Computed properties of SbTaS2Se2 (P-6m2)

The starting structure is that of MoSe2 (P6_3/mmc), with half of the Se replaced by S and Mo replaced by equal parts of Sb and Ta in one ordered arrangement.

Method
The geometry is from PBE+D3(BJ) (VASP, 450 eV cutoff) under symmetry constraints.

Computing times, on virtual CPUs of a shared server
Method | k-points | One run
PBE+D3(BJ) (VASP) | 12×12×3 | not given
r2SCAN (GPAW) | 12×12×3 | 3.5 min on 4 CPUs
One run is the wall time to compute the 6-atom cell from scratch, at fixed geometry with those k-points, plus any analysis of its bands, orbitals and charges, which differs between methods.

The density of states is a broadened average over interpolated bands, and can be 20% or more from the value at the Fermi level itself. The formation energy's elemental references include the S8 molecule. The k-mesh alone can make changes of about 3% in the density of states, so its trend here is hardly resolved.

Structure
The crystal is hexagonal (P-6m2). Its primitive cell in JSON:
{"lattice_angstrom": [[3.4877, 0.0, 0.0], [-1.7439, 3.0205, 0.0], [0.0, 0.0, 12.4244]], "species": ["S", "S", "Se", "Se", "Sb", "Ta"], "fractional": [[0.6667, 0.3333, 0.1387], [0.6667, 0.3333, 0.8613], [0.3333, 0.6667, 0.6338], [0.3333, 0.6667, 0.3662], [0.3333, 0.6667, 0.0], [0.6667, 0.3333, 0.5]]}

Properties
Method | Formation energy (eV/atom) | Bulk modulus (GPa) | Density of states within 0.4 eV of E_F (states/eV per atom) | Shear modulus (GPa)
PBE+D3(BJ) | −0.391 | 44 | 0.55 | 19

Stability
At 0 K, PBE+D3(BJ) finds no imaginary vibration at the zone centre.